Relaxed structures: Ba2AgIn4Al3

In Ba2AgIn4Al3, every In atom was replaced by Mg, Cd or Tl. Each began in the structure of Ba2AgIn4Al3, and the atoms and the lattice relaxed within its symmetry.

Ba2AgIn4Al3 (P-4m2), relaxed in PBEsol (our DFT code):
{"group": "P-4m2", "cell": {"a": 4.707, "c": 11.611}, "sites": [["Ag", "1a", 0, 0, 0], ["Al", "1b", 0.5, 0.5, 0], ["Al", "2g", 0, 0.5, 0.6358], ["Ba", "2g", 0, 0.5, 0.2496], ["In", "1c", 0.5, 0.5, 0.5], ["In", "1d", 0, 0, 0.5], ["In", "2g", 0, 0.5, 0.8701]]}

Ba2AgIn4Al3 (P-4m2), relaxed in LDA (VASP):
{"group": "P-4m2", "cell": {"a": 4.655, "c": 11.48}, "sites": [["Ag", "1a", 0, 0, 0], ["Al", "1b", 0.5, 0.5, 0], ["Al", "2g", 0, 0.5, 0.6362], ["Ba", "2g", 0, 0.5, 0.2491], ["In", "1c", 0.5, 0.5, 0.5], ["In", "1d", 0, 0, 0.5], ["In", "2g", 0, 0.5, 0.8704]]}

Ba2AgIn4Al3 (P-4m2), relaxed in BEEF-vdW (VASP):
{"group": "P-4m2", "cell": {"a": 4.824, "c": 11.863}, "sites": [["Ag", "1a", 0, 0, 0], ["Al", "1b", 0.5, 0.5, 0], ["Al", "2g", 0, 0.5, 0.6348], ["Ba", "2g", 0, 0.5, 0.2503], ["In", "1c", 0.5, 0.5, 0.5], ["In", "1d", 0, 0, 0.5], ["In", "2g", 0, 0.5, 0.8687]]}

Ba2AgIn4Al3 (P-4m2), relaxed in r2SCAN+rVV10 (VASP):
{"group": "P-4m2", "cell": {"a": 4.741, "c": 11.681}, "sites": [["Ag", "1a", 0, 0, 0], ["Al", "1b", 0.5, 0.5, 0], ["Al", "2g", 0, 0.5, 0.635], ["Ba", "2g", 0, 0.5, 0.2493], ["In", "1c", 0.5, 0.5, 0.5], ["In", "1d", 0, 0, 0.5], ["In", "2g", 0, 0.5, 0.87]]}

Ba2AgIn4Al3 (P-4m2), relaxed in HSE06 (our DFT code):
{"group": "P-4m2", "cell": {"a": 4.752, "c": 11.83}, "sites": [["Ag", "1a", 0, 0, 0], ["Al", "1b", 0.5, 0.5, 0], ["Al", "2g", 0, 0.5, 0.636], ["Ba", "2g", 0, 0.5, 0.2505], ["In", "1c", 0.5, 0.5, 0.5], ["In", "1d", 0, 0, 0.5], ["In", "2g", 0, 0.5, 0.8691]]}

Ba2AgIn4Al3 (P-4m2), relaxed in HSEsol (our DFT code):
{"group": "P-4m2", "cell": {"a": 4.686, "c": 11.719}, "sites": [["Ag", "1a", 0, 0, 0], ["Al", "1b", 0.5, 0.5, 0], ["Al", "2g", 0, 0.5, 0.6367], ["Ba", "2g", 0, 0.5, 0.2505], ["In", "1c", 0.5, 0.5, 0.5], ["In", "1d", 0, 0, 0.5], ["In", "2g", 0, 0.5, 0.8692]]}

Ba2AgMg4Al3 (P-4m2), unstable to distortion according to a learned potential, relaxed in PBEsol (our DFT code):
{"group": "P-4m2", "cell": {"a": 4.864, "c": 11.268}, "sites": [["Ag", "1a", 0, 0, 0], ["Al", "1b", 0.5, 0.5, 0], ["Al", "2g", 0, 0.5, 0.6348], ["Ba", "2g", 0, 0.5, 0.2446], ["Mg", "1c", 0.5, 0.5, 0.5], ["Mg", "1d", 0, 0, 0.5], ["Mg", "2g", 0, 0.5, 0.8813]]}

Ba2AgMg4Al3 (P-4m2), unstable to distortion according to a learned potential, relaxed in LDA (VASP):
{"group": "P-4m2", "cell": {"a": 4.819, "c": 11.102}, "sites": [["Ag", "1a", 0, 0, 0], ["Al", "1b", 0.5, 0.5, 0], ["Al", "2g", 0, 0.5, 0.6346], ["Ba", "2g", 0, 0.5, 0.2435], ["Mg", "1c", 0.5, 0.5, 0.5], ["Mg", "1d", 0, 0, 0.5], ["Mg", "2g", 0, 0.5, 0.8821]]}

Ba2AgMg4Al3 (P-4m2), unstable to distortion according to a learned potential, relaxed in BEEF-vdW (VASP):
{"group": "P-4m2", "cell": {"a": 4.936, "c": 11.376}, "sites": [["Ag", "1a", 0, 0, 0], ["Al", "1b", 0.5, 0.5, 0], ["Al", "2g", 0, 0.5, 0.6333], ["Ba", "2g", 0, 0.5, 0.2475], ["Mg", "1c", 0.5, 0.5, 0.5], ["Mg", "1d", 0, 0, 0.5], ["Mg", "2g", 0, 0.5, 0.8797]]}

Ba2AgMg4Al3 (P-4m2), unstable to distortion according to a learned potential, relaxed in HSE06 (our DFT code):
{"group": "P-4m2", "cell": {"a": 4.935, "c": 11.36}, "sites": [["Ag", "1a", 0, 0, 0], ["Al", "1b", 0.5, 0.5, 0], ["Al", "2g", 0, 0.5, 0.6337], ["Ba", "2g", 0, 0.5, 0.2475], ["Mg", "1c", 0.5, 0.5, 0.5], ["Mg", "1d", 0, 0, 0.5], ["Mg", "2g", 0, 0.5, 0.8817]]}

Ba2AgMg4Al3 (P-4m2), unstable to distortion according to a learned potential, relaxed in HSEsol (our DFT code):
{"group": "P-4m2", "cell": {"a": 4.89, "c": 11.264}, "sites": [["Ag", "1a", 0, 0, 0], ["Al", "1b", 0.5, 0.5, 0], ["Al", "2g", 0, 0.5, 0.6343], ["Ba", "2g", 0, 0.5, 0.2464], ["Mg", "1c", 0.5, 0.5, 0.5], ["Mg", "1d", 0, 0, 0.5], ["Mg", "2g", 0, 0.5, 0.8821]]}

Ba2AgCd4Al3 (P-4m2), relaxed in PBEsol (our DFT code):
{"group": "P-4m2", "cell": {"a": 4.773, "c": 11.018}, "sites": [["Ag", "1a", 0, 0, 0], ["Al", "1b", 0.5, 0.5, 0], ["Al", "2g", 0, 0.5, 0.6313], ["Ba", "2g", 0, 0.5, 0.2464], ["Cd", "1c", 0.5, 0.5, 0.5], ["Cd", "1d", 0, 0, 0.5], ["Cd", "2g", 0, 0.5, 0.8752]]}

Ba2AgCd4Al3 (P-4m2), relaxed in LDA (VASP):
{"group": "P-4m2", "cell": {"a": 4.723, "c": 10.876}, "sites": [["Ag", "1a", 0, 0, 0], ["Al", "1b", 0.5, 0.5, 0], ["Al", "2g", 0, 0.5, 0.6312], ["Ba", "2g", 0, 0.5, 0.2456], ["Cd", "1c", 0.5, 0.5, 0.5], ["Cd", "1d", 0, 0, 0.5], ["Cd", "2g", 0, 0.5, 0.8754]]}

Ba2AgCd4Al3 (P-4m2), relaxed in BEEF-vdW (VASP):
{"group": "P-4m2", "cell": {"a": 4.912, "c": 11.286}, "sites": [["Ag", "1a", 0, 0, 0], ["Al", "1b", 0.5, 0.5, 0], ["Al", "2g", 0, 0.5, 0.6307], ["Ba", "2g", 0, 0.5, 0.2479], ["Cd", "1c", 0.5, 0.5, 0.5], ["Cd", "1d", 0, 0, 0.5], ["Cd", "2g", 0, 0.5, 0.8736]]}

Ba2AgCd4Al3 (P-4m2), relaxed in HSE06 (our DFT code):
{"group": "P-4m2", "cell": {"a": 4.868, "c": 11.174}, "sites": [["Ag", "1a", 0, 0, 0], ["Al", "1b", 0.5, 0.5, 0], ["Al", "2g", 0, 0.5, 0.6315], ["Ba", "2g", 0, 0.5, 0.2482], ["Cd", "1c", 0.5, 0.5, 0.5], ["Cd", "1d", 0, 0, 0.5], ["Cd", "2g", 0, 0.5, 0.8766]]}

Ba2AgCd4Al3 (P-4m2), relaxed in HSEsol (our DFT code):
{"group": "P-4m2", "cell": {"a": 4.799, "c": 11.035}, "sites": [["Ag", "1a", 0, 0, 0], ["Al", "1b", 0.5, 0.5, 0], ["Al", "2g", 0, 0.5, 0.6317], ["Ba", "2g", 0, 0.5, 0.2476], ["Cd", "1c", 0.5, 0.5, 0.5], ["Cd", "1d", 0, 0, 0.5], ["Cd", "2g", 0, 0.5, 0.8768]]}

Ba2AgTl4Al3 (P-4m2), relaxed in PBEsol (our DFT code):
{"group": "P-4m2", "cell": {"a": 4.823, "c": 11.432}, "sites": [["Ag", "1a", 0, 0, 0], ["Al", "1b", 0.5, 0.5, 0], ["Al", "2g", 0, 0.5, 0.6325], ["Ba", "2g", 0, 0.5, 0.2492], ["Tl", "1c", 0.5, 0.5, 0.5], ["Tl", "1d", 0, 0, 0.5], ["Tl", "2g", 0, 0.5, 0.8701]]}

Ba2AgTl4Al3 (P-4m2), relaxed in LDA (VASP):
{"group": "P-4m2", "cell": {"a": 4.77, "c": 11.291}, "sites": [["Ag", "1a", 0, 0, 0], ["Al", "1b", 0.5, 0.5, 0], ["Al", "2g", 0, 0.5, 0.6329], ["Ba", "2g", 0, 0.5, 0.2487], ["Tl", "1c", 0.5, 0.5, 0.5], ["Tl", "1d", 0, 0, 0.5], ["Tl", "2g", 0, 0.5, 0.8705]]}

Ba2AgTl4Al3 (P-4m2), relaxed in BEEF-vdW (VASP):
{"group": "P-4m2", "cell": {"a": 4.984, "c": 11.797}, "sites": [["Ag", "1a", 0, 0, 0], ["Al", "1b", 0.5, 0.5, 0], ["Al", "2g", 0, 0.5, 0.6315], ["Ba", "2g", 0, 0.5, 0.2501], ["Tl", "1c", 0.5, 0.5, 0.5], ["Tl", "1d", 0, 0, 0.5], ["Tl", "2g", 0, 0.5, 0.8686]]}

Ba2AgTl4Al3 (P-4m2), relaxed in r2SCAN+rVV10 (VASP):
{"group": "P-4m2", "cell": {"a": 4.857, "c": 11.46}, "sites": [["Ag", "1a", 0, 0, 0], ["Al", "1b", 0.5, 0.5, 0], ["Al", "2g", 0, 0.5, 0.6314], ["Ba", "2g", 0, 0.5, 0.2496], ["Tl", "1c", 0.5, 0.5, 0.5], ["Tl", "1d", 0, 0, 0.5], ["Tl", "2g", 0, 0.5, 0.8697]]}

Ba2AgTl4Al3 (P-4m2), relaxed in HSE06 (our DFT code):
{"group": "P-4m2", "cell": {"a": 4.881, "c": 11.597}, "sites": [["Ag", "1a", 0, 0, 0], ["Al", "1b", 0.5, 0.5, 0], ["Al", "2g", 0, 0.5, 0.6318], ["Ba", "2g", 0, 0.5, 0.2507], ["Tl", "1c", 0.5, 0.5, 0.5], ["Tl", "1d", 0, 0, 0.5], ["Tl", "2g", 0, 0.5, 0.8691]]}

Ba2AgTl4Al3 (P-4m2), relaxed in HSEsol (our DFT code):
{"group": "P-4m2", "cell": {"a": 4.81, "c": 11.46}, "sites": [["Ag", "1a", 0, 0, 0], ["Al", "1b", 0.5, 0.5, 0], ["Al", "2g", 0, 0.5, 0.6325], ["Ba", "2g", 0, 0.5, 0.2503], ["Tl", "1c", 0.5, 0.5, 0.5], ["Tl", "1d", 0, 0, 0.5], ["Tl", "2g", 0, 0.5, 0.8695]]}

Ba2AgCd4Al3 (P-4m2), held on the lattice of Ba2AgIn4Al3, relaxed in r2SCAN (our DFT code):
{"group": "P-4m2", "cell": {"a": 4.769, "c": 11.728}, "sites": [["Ag", "1a", 0, 0, 0], ["Al", "1b", 0.5, 0.5, 0], ["Al", "2g", 0, 0.5, 0.6321], ["Ba", "2g", 0, 0.5, 0.2469], ["Cd", "1c", 0.5, 0.5, 0.5], ["Cd", "1d", 0, 0, 0.5], ["Cd", "2g", 0, 0.5, 0.873]]}

Ba2AgCd4Al3 (P-4m2), held on the lattice of Ba2AgIn4Al3, relaxed in PBEsol (our DFT code):
{"group": "P-4m2", "cell": {"a": 4.707, "c": 11.611}, "sites": [["Ag", "1a", 0, 0, 0], ["Al", "1b", 0.5, 0.5, 0], ["Al", "2g", 0, 0.5, 0.6324], ["Ba", "2g", 0, 0.5, 0.246], ["Cd", "1c", 0.5, 0.5, 0.5], ["Cd", "1d", 0, 0, 0.5], ["Cd", "2g", 0, 0.5, 0.8714]]}

Ba2AgCd4Al3 (P-4m2), held on the lattice of Ba2AgIn4Al3, relaxed in LDA (VASP):
{"group": "P-4m2", "cell": {"a": 4.655, "c": 11.482}, "sites": [["Ag", "1a", 0, 0, 0], ["Al", "1b", 0.5, 0.5, 0], ["Al", "2g", 0, 0.5, 0.6321], ["Ba", "2g", 0, 0.5, 0.2454], ["Cd", "1c", 0.5, 0.5, 0.5], ["Cd", "1d", 0, 0, 0.5], ["Cd", "2g", 0, 0.5, 0.8714]]}

Ba2AgCd4Al3 (P-4m2), held on the lattice of Ba2AgIn4Al3, relaxed in BEEF-vdW (VASP):
{"group": "P-4m2", "cell": {"a": 4.824, "c": 11.866}, "sites": [["Ag", "1a", 0, 0, 0], ["Al", "1b", 0.5, 0.5, 0], ["Al", "2g", 0, 0.5, 0.6325], ["Ba", "2g", 0, 0.5, 0.2481], ["Cd", "1c", 0.5, 0.5, 0.5], ["Cd", "1d", 0, 0, 0.5], ["Cd", "2g", 0, 0.5, 0.8692]]}

Ba2AgCd4Al3 (P-4m2), held on the lattice of Ba2AgIn4Al3, relaxed in HSE06 (our DFT code):
{"group": "P-4m2", "cell": {"a": 4.751, "c": 11.833}, "sites": [["Ag", "1a", 0, 0, 0], ["Al", "1b", 0.5, 0.5, 0], ["Al", "2g", 0, 0.5, 0.6329], ["Ba", "2g", 0, 0.5, 0.2474], ["Cd", "1c", 0.5, 0.5, 0.5], ["Cd", "1d", 0, 0, 0.5], ["Cd", "2g", 0, 0.5, 0.8713]]}

Ba2AgCd4Al3 (P-4m2), held on the lattice of Ba2AgIn4Al3, relaxed in HSEsol (our DFT code):
{"group": "P-4m2", "cell": {"a": 4.685, "c": 11.721}, "sites": [["Ag", "1a", 0, 0, 0], ["Al", "1b", 0.5, 0.5, 0], ["Al", "2g", 0, 0.5, 0.6328], ["Ba", "2g", 0, 0.5, 0.2467], ["Cd", "1c", 0.5, 0.5, 0.5], ["Cd", "1d", 0, 0, 0.5], ["Cd", "2g", 0, 0.5, 0.8713]]}
